Orthorhombic Mo4RhPt3 from first principles

Mo4RhPt3 was derived from Mo4IrPt3 (Amm2; itself made from MoPt by substitution) by replacing Ir by Rh.

The geometry is from r2SCAN (our DFT code, 500 eV cutoff) under symmetry constraints. Values from the hybrid HSE06 (our DFT code) follow a separate relaxation.

Computing times, on virtual CPUs of a shared AMD EPYC server
Method | k-points | One run
r2SCAN (our DFT code) | 14×6×6 | 1.7 min on 1 CPU
OFR2 (VASP) | 14×6×6 | not given
r2SCAN+SOC (our DFT code) | 14×6×6 | 2.7 min on 2 CPUs
HSE06 (our DFT code) | 11×5×5 | 79 s on 6 CPUs
HSE03+SOC (our DFT code) | 11×5×5 | 4.3 min on 16 CPUs
One run is the wall time to compute the 8-atom cell from scratch, at fixed geometry with those k-points, plus any analysis of its bands, orbitals and charges, which differs between methods.

The resistivity is only the part that phonons cause in a perfect, ordered crystal, by the Boltzmann equation with harmonic phonons and no thermal expansion. In tests, half of 74 compounds measured 1.1 to 2 times r2SCAN's value, or 1.2 to 2.1 times PBEsol's, in part from their defects. A quarter measured more, carbides often several times as much, and a few about a third less than was computed. Spin-orbit coupling is left out, and can matter with Pt: in tests with Ta, W, Re, Ir and Pt, leaving it out put the resistivity 4 to 36% low. The mean over directions is the inverse of the mean conductivity, and is near a polycrystal's value. HSE06 tends to make a metal's bands too wide and its moments too large, so a GGA is often nearer to measurement.

Property | r2SCAN | HSE06
Formation energy (eV/atom) | −0.327 | −0.352
Volume per atom (Å³) | 14.95 | 14.72
Resistivity from phonons at 300 K (mean over directions), in μΩ cm | 14.8 | n/a

It has no band gap in r2SCAN, and the states at the Fermi level are mainly Mo d and Pt d. It has none in HSE06 or HSE03+SOC either.

At 0 K, r2SCAN finds no imaginary vibration in a supercell of 160 atoms.

{"space_group": "Amm2 (No. 38)", "abc_angstrom": [2.728, 8.916, 9.835], "angles": [90, 90, 90], "sites": [["Mo", "4d", 0, 0.2454, 0.4579], ["Mo", "2a", 0, 0, 0.7905], ["Mo", "2a", 0, 0, 0.2951], ["Rh", "2b", 0.5, 0, 0.5425], ["Pt", "4e", 0.5, 0.251, 0.2075], ["Pt", "2b", 0.5, 0, 0.0411]]}